Relaxed structures: TaWCr2P4

Shear strain was applied to TaWCr2P4 between [100] and [010]. The strain is the decrease of the right angle between them, in hundredths of a radian. Indices refer to the conventional cell of the ordered crystal (Amm2). Only the atoms relaxed in the strained cells.

TaWCr2P4 (Amm2), relaxed in SCAN (VASP):
{"group": "Amm2", "cell": {"a": 3.143, "b": 6.247, "c": 10.999}, "sites": [["Cr", "2b", 0.5, 0, 0.2518], ["Cr", "2b", 0.5, 0, 0.7519], ["P", "4d", 0, 0.2482, 0.8255], ["P", "4e", 0.5, 0.244, 0.0919], ["Ta", "2a", 0, 0, 0.4972], ["W", "2a", 0, 0, 0.9976]]}

TaWCr2P4 (Amm2), relaxed in optB88-vdW (CP2K):
{"group": "Amm2", "cell": {"a": 3.188, "b": 6.306, "c": 11.141}, "sites": [["Cr", "2b", 0.5, 0, 0.2522], ["Cr", "2b", 0.5, 0, 0.752], ["P", "4d", 0, 0.248, 0.8256], ["P", "4e", 0.5, 0.2445, 0.0917], ["Ta", "2a", 0, 0, 0.497], ["W", "2a", 0, 0, 0.9975]]}

TaWCr2P4 (Amm2), +2.25% shear strain between [100] and [010], relaxed in r2SCAN (VASP):
{"group": "C2", "cell": {"a": 6.26, "b": 11.066, "c": 3.164, "beta": 91.29}, "sites": [["Cr", "2b", 0, 0.2481, 0.5], ["Cr", "2b", 0, 0.7479, 0.5], ["P", "4c", 0.244, 0.9079, 0.5006], ["P", "4c", 0.2478, 0.1747, 0.0008], ["Ta", "2a", 0, 0.5031, 0], ["W", "2a", 0, 0.0024, 0]]}

TaWCr2P4 (Amm2), +2.25% shear strain between [100] and [010], relaxed in PBEsol (GPAW):
{"group": "C2", "cell": {"a": 6.265, "b": 10.966, "c": 3.141, "beta": 91.29}, "sites": [["Cr", "2b", 0, 0.2482, 0.5], ["Cr", "2b", 0, 0.748, 0.5], ["P", "4c", 0.2444, 0.9074, 0.5004], ["P", "4c", 0.248, 0.1751, 0.0007], ["Ta", "2a", 0, 0.5029, 0], ["W", "2a", 0, 0.0027, 0]]}

TaWCr2P4 (Amm2), +2.25% shear strain between [100] and [010], relaxed in optB88-vdW (CP2K):
{"group": "C2", "cell": {"a": 6.306, "b": 11.142, "c": 3.188, "beta": 91.29}, "sites": [["Cr", "2b", 0, 0.248, 0.5], ["Cr", "2b", 0, 0.7479, 0.5], ["P", "4c", 0.2445, 0.9082, 0.5004], ["P", "4c", 0.248, 0.1743, 0.0007], ["Ta", "2a", 0, 0.5031, 0], ["W", "2a", 0, 0.0025, 0]]}

TaWCr2P4 (Amm2), +4.5% shear strain between [100] and [010], relaxed in r2SCAN (VASP):
{"group": "C2", "cell": {"a": 6.261, "b": 11.066, "c": 3.165, "beta": 92.58}, "sites": [["Cr", "2b", 0, 0.2483, 0.5], ["Cr", "2b", 0, 0.7481, 0.5], ["P", "4c", 0.2441, 0.9077, 0.5011], ["P", "4c", 0.2477, 0.1746, 0.0017], ["Ta", "2a", 0, 0.5033, 0], ["W", "2a", 0, 0.0025, 0]]}

TaWCr2P4 (Amm2), +4.5% shear strain between [100] and [010], relaxed in PBEsol (GPAW):
{"group": "C2", "cell": {"a": 6.266, "b": 10.966, "c": 3.142, "beta": 92.58}, "sites": [["Cr", "2b", 0, 0.2483, 0.5], ["Cr", "2b", 0, 0.7481, 0.5], ["P", "4c", 0.2444, 0.9072, 0.5008], ["P", "4c", 0.2479, 0.175, 0.0014], ["Ta", "2a", 0, 0.5031, 0], ["W", "2a", 0, 0.0028, 0]]}

TaWCr2P4 (Amm2), +4.5% shear strain between [100] and [010], relaxed in optB88-vdW (CP2K):
{"group": "C2", "cell": {"a": 6.307, "b": 11.142, "c": 3.189, "beta": 92.58}, "sites": [["Cr", "2b", 0, 0.2482, 0.5], ["Cr", "2b", 0, 0.748, 0.5], ["P", "4c", 0.2445, 0.908, 0.5009], ["P", "4c", 0.2478, 0.1742, 0.0015], ["Ta", "2a", 0, 0.5033, 0], ["W", "2a", 0, 0.0026, 0]]}

TaWCr2P4 (Amm2), +6.75% shear strain between [100] and [010], relaxed in r2SCAN (VASP):
{"group": "C2", "cell": {"a": 6.263, "b": 11.066, "c": 3.166, "beta": 93.87}, "sites": [["Cr", "2b", 0, 0.2485, 0.5], ["Cr", "2b", 0, 0.7484, 0.5], ["P", "4c", 0.2442, 0.9073, 0.5017], ["P", "4c", 0.2473, 0.1744, 0.0028], ["Ta", "2a", 0, 0.5037, 0], ["W", "2a", 0, 0.0026, 0]]}

TaWCr2P4 (Amm2), +6.75% shear strain between [100] and [010], relaxed in PBEsol (GPAW):
{"group": "C2", "cell": {"a": 6.268, "b": 10.966, "c": 3.143, "beta": 93.87}, "sites": [["Cr", "2b", 0, 0.2486, 0.5], ["Cr", "2b", 0, 0.7484, 0.5], ["P", "4c", 0.2444, 0.9069, 0.5013], ["P", "4c", 0.2476, 0.1748, 0.0023], ["Ta", "2a", 0, 0.5034, 0], ["W", "2a", 0, 0.0029, 0]]}

TaWCr2P4 (Amm2), +6.75% shear strain between [100] and [010], relaxed in AM05 (VASP):
{"group": "C2", "cell": {"a": 6.254, "b": 10.918, "c": 3.129, "beta": 93.87}, "sites": [["Cr", "2b", 0, 0.2487, 0.5], ["Cr", "2b", 0, 0.7485, 0.5], ["P", "4c", 0.2445, 0.9066, 0.5013], ["P", "4c", 0.2478, 0.175, 0.0022], ["Ta", "2a", 0, 0.5034, 0], ["W", "2a", 0, 0.0029, 0]]}

TaWCr2P4 (Amm2), +6.75% shear strain between [100] and [010], relaxed in SCAN (VASP):
{"group": "C2", "cell": {"a": 6.251, "b": 11.0, "c": 3.145, "beta": 93.87}, "sites": [["Cr", "2b", 0, 0.2486, 0.5], ["Cr", "2b", 0, 0.7487, 0.5], ["P", "4c", 0.2443, 0.9074, 0.5021], ["P", "4c", 0.2476, 0.1742, 0.0028], ["Ta", "2a", 0, 0.5036, 0], ["W", "2a", 0, 0.0025, 0]]}

TaWCr2P4 (Amm2), +6.75% shear strain between [100] and [010], relaxed in optB88-vdW (CP2K):
{"group": "C2", "cell": {"a": 6.309, "b": 11.142, "c": 3.19, "beta": 93.87}, "sites": [["Cr", "2b", 0, 0.2484, 0.5], ["Cr", "2b", 0, 0.7483, 0.5], ["P", "4c", 0.2446, 0.9077, 0.5014], ["P", "4c", 0.2476, 0.1741, 0.0024], ["Ta", "2a", 0, 0.5037, 0], ["W", "2a", 0, 0.0027, 0]]}
